Orthorhombic Co2Pt2CuNi from first principles

This crystal was built from CoPtNi (Imm2; itself made from Ni by substitution) by making a 1 + 1 superlattice of Ni and Cu (010) planes (on the ordered crystal's own axes).

VASP relaxed the cell in PBEsol, with PBE PAW potentials (Co, Ni, Cu, Pt), a 500 eV cutoff, Gaussian smearing of 0.1 eV. A copy was also relaxed with the machine-learned potential PET-OMat-S.

Computing times, on virtual CPUs of a shared server
Method | k-points | One run
PBEsol (VASP) | 15×11×5 | 3.1 min on 4 CPUs
PET-OMat-S | n/a | under 1 s on 1 CPU
One run is the wall time to compute the 6-atom cell from scratch, at fixed geometry with those k-points, plus any analysis of its bands, orbitals and charges, which differs between methods.

The density of states is a broadened average over interpolated bands, and can be 20% or more from the value at the Fermi level itself. Bulk Co2Pt2CuNi (1 + 1 superlattice) was computed with parallel spins. At its relaxed geometry under PBEsol, one antiparallel start ends about 120 meV per magnetic atom higher, and no other order was tried. A review of the runs doubts the density of states, as the average over energy may be far from the value at the Fermi level itself, and can even change the other way.

The crystal is orthorhombic (Pmm2). Its primitive cell in extended XYZ format, in Å:
6
Lattice="0 2.6412 0 0 0 3.5896 7.7646 0 0" pbc="T T T"
Co 2.642 0 0
Co 6.461 1.321 1.795
Cu 7.737 0 0
Ni 3.848 1.321 1.795
Pt 5.179 0 0
Pt 1.31 1.321 1.795

Formation energy (eV/atom): PBEsol gives −0.047, PET-OMat-S gives −0.059
Spin moment per atom (μB): PBEsol gives 0.83
Volume per atom (Å³): PBEsol gives 12.27, PET-OMat-S gives 12.77
Bulk modulus (GPa): PET-OMat-S gives 189
Density of states within 0.4 eV of E_F (states/eV per atom): PBEsol gives 1.06

It has no band gap in PBEsol. Local-orbital PBE in the program CP2K has no result, as it didn't converge within the allowed steps.

At 0 K, PET-OMat-S finds no imaginary vibration in a supercell of 48 atoms.